Hf6Zn4CdSi (Cmmm)

This crystal was derived from Sc6Zn5Si (Cmmm) by replacing 20% of the Zn by Cd in an ordered pattern, then replacing Sc by Hf.

The geometry is from r2SCAN (500 eV cutoff) under symmetry constraints. Values from the hybrid HSE06, PBEsol and the machine-learned potential PET-MAD-S 1.6 follow a separate relaxation.

Computing times, on virtual CPUs of a shared AMD EPYC server
Method | k-points | One run
r2SCAN | 8×8×5 | 79 s on 2 CPUs
PBEsol | 8×8×5 | 96 s on 1 CPU
r2SCAN+SOC | 8×8×5 | 1.7 min on 8 CPUs
HSE06 | 8×8×5 | 49 s on 16 CPUs
PET-MAD-S 1.6 | n/a | under 1 s on 1 CPU
One run is the wall time to compute the 12-atom cell from scratch, at fixed geometry with those k-points, plus any analysis of its bands, orbitals and charges, which differs between methods.

The cell's proportions changed by 30% as it relaxed. HSE06 tends to make a metal's bands too wide and its moments too large, so a GGA is often nearer to measurement. The density of states is a broadened average over interpolated bands, and can be 20% or more from the value at the Fermi level itself.

Orthorhombic, Cmmm (No. 65), with a = 4.264 Å, b = 12.888 Å, c = 7.893 Å
Si 2c (0, 1/2, 1/2)
Hf 4k (0, 0, 0.267), 8n (0, 0.3329, 0.256)
Cd 2b (0, 1/2, 0)
Zn 4i (0, 0.1681, 0), 4j (0, 0.1733, 1/2)

At 0 K, PBEsol finds no imaginary vibration at the zone centre.

Property | r2SCAN | HSE06 | PBEsol | PET-MAD-S 1.6
Formation energy (eV/atom) | −0.207 | −0.163 | −0.228 | −0.244
Volume per atom (Å³) | 18.07 | 18.43 | 17.66 | 18.03
Bulk modulus (GPa) | 117 | n/a | 120 | 112
Density of states within 0.4 eV of E_F (states/eV per atom) | 0.67 | 0.60 | 0.70 | n/a
Shear modulus (GPa) | 39 | n/a | 44 | 51
Debye temperature from elasticity (K) | 238 | n/a | 251 | 270
Highest phonon at Γ (cm⁻¹) | n/a | n/a | 313 | 325

It has no band gap in r2SCAN, and the states at the Fermi level are mainly Hf d. It has none in HSE06 either.